Relaxed structures: Cu3PS4

In Cu3PS4, one Cu atom in 12 (site 1 of 2) was replaced by Sn or Te. All runs used one cell of 32 atoms, in which the atoms and the lattice relaxed.

Sn substituting for Cu (site 1 of 2) in Cu3PS4 (Pmn21), 1 in 12, relaxed in r2SCAN (VASP):
32
Lattice="0 6.2613 6.0627 0 -6.2028 6.002 7.5921 0.0292 6.0323" pbc="T T T"
S 0 -0.83 2.393
P 0 1.172 3.05
S 2.561 -2.248 5.149
S 0 1.211 5.147
S 0 -4.856 5.193
S 3.797 0.892 5.32
Sn 0 -1.509 5.827
P 3.977 -1.052 6.007
Cu 1.909 2.07 6.086
Cu 1.952 -4.258 6.183
Cu 0 5.497 6.161
S 3.786 -1.081 8.083
S 3.806 5.151 8.114
S 1.849 2.116 8.35
S 1.835 -4.14 8.421
S 0 -0.807 8.4
S 5.757 2.092 8.451
Cu 3.84 -5.242 9.03
Cu 5.707 -1.938 9
Cu 1.885 4.294 9.031
Cu 1.864 -1.929 9.08
Cu 3.752 0.99 9.06
P 0 1.244 9.084
Cu 5.728 4.303 9.11
S 5.031 -2.219 11.182
S 1.828 -1.891 11.394
S 3.795 0.921 11.352
S 5.764 4.341 11.424
P 3.616 -1.022 12.039
Cu 5.683 2.099 12.118
Cu 5.64 -4.229 12.216
S 5.743 2.146 14.382

Sn substituting for Cu (site 1 of 2) in Cu3PS4 (Pmn21), 1 in 12, relaxed in PBEsol (VASP):
32
Lattice="0 6.1873 6.003 0 -6.1519 5.966 7.5421 0.0177 5.9845" pbc="T T T"
S 0 -0.836 2.355
P 0 1.177 3.019
S 2.568 -2.279 5.097
S 0 1.178 5.126
S 0 -4.804 5.174
S 3.766 0.906 5.284
Sn 0 -1.555 5.678
P 3.955 -1.047 5.972
Cu 1.89 2.045 6.028
Cu 0 5.44 6.091
Cu 1.933 -4.232 6.159
S 3.768 -1.091 8.059
S 3.774 5.079 8.077
S 0 -0.831 8.291
S 1.849 2.082 8.277
S 1.866 -4.099 8.374
S 5.676 2.071 8.393
Cu 3.822 -5.207 8.984
Cu 1.848 -1.907 9.01
Cu 5.69 -1.93 8.951
Cu 3.72 0.963 9.002
P 0 1.201 8.994
Cu 1.853 4.24 8.97
Cu 5.694 4.262 9.029
S 4.974 -2.261 11.082
S 1.792 -1.9 11.297
S 3.776 0.924 11.268
S 5.75 4.27 11.316
P 3.587 -1.029 11.956
Cu 5.652 2.063 12.013
Cu 5.609 -4.214 12.143
S 5.693 2.1 14.261

Te substituting for Cu (site 1 of 2) in Cu3PS4 (Pmn21), 1 in 12, spin-polarized, relaxed in r2SCAN (VASP):
32
Lattice="0 6.3332 6.1871 0 -6.2962 6.1471 7.3622 0.0185 6.1671" pbc="T T T"
S 0 -0.794 2.313
P 0 1.191 3.023
S 0 1.257 5.035
S 2.236 -2.215 5.192
S 0 -4.902 5.309
S 3.658 0.841 5.37
P 3.724 -1.122 6.066
Cu 1.981 -4.254 6.22
Cu 1.844 2.029 6.184
Cu 0 5.539 6.208
Te 0 -1.252 6.999
S 3.633 -1.085 8.173
S 1.791 -4.223 8.464
S 1.718 2.117 8.506
S 5.571 2.092 8.484
Cu 5.511 -1.972 9.126
Cu 1.851 4.343 9.146
Cu 3.712 -5.352 9.221
Cu 3.651 0.963 9.241
Cu 1.962 -2.126 9.325
S 0 -0.766 9.322
Cu 5.4 4.189 9.345
P 0 1.342 9.423
S 5.127 -2.196 11.359
S 3.704 0.86 11.537
S 1.868 -2.036 11.665
S 5.494 4.278 11.685
P 3.638 -1.104 12.233
Cu 5.382 -4.236 12.387
Cu 5.518 2.048 12.351
S 3.729 -1.067 14.34
S 5.644 2.136 14.673

Te substituting for Cu (site 1 of 2) in Cu3PS4 (Pmn21), 1 in 12, spin-polarized, relaxed in PBEsol (VASP):
32
Lattice="0 6.3136 6.1395 0 -6.2515 6.0741 7.2762 0.0311 6.1068" pbc="T T T"
S 0 -0.809 2.24
P 0 1.165 2.998
S 0 1.088 5.044
S 2.14 -2.179 5.148
S 0 -4.838 5.297
S 3.615 0.872 5.308
P 3.672 -1.103 5.997
Cu 1.787 2.022 6.109
Cu 0 5.528 6.105
Cu 1.974 -4.205 6.157
Te 0 -1.272 7.02
S 3.599 -1.052 8.115
S 1.8 -4.182 8.384
S 1.729 2.145 8.4
S 5.476 2.101 8.417
Cu 5.455 -1.952 9.034
Cu 3.684 -5.303 9.115
Cu 3.592 0.979 9.148
Cu 1.821 4.331 9.067
Cu 1.878 -2.063 9.155
Cu 5.398 4.219 9.188
P 0 1.399 9.346
S 0 -0.702 9.363
S 5.136 -2.148 11.255
S 3.661 0.903 11.415
S 1.844 -2.036 11.511
S 5.432 4.247 11.544
P 3.604 -1.072 12.104
Cu 5.489 2.053 12.216
Cu 5.302 -4.174 12.264
S 3.678 -1.021 14.222
S 5.547 2.176 14.507
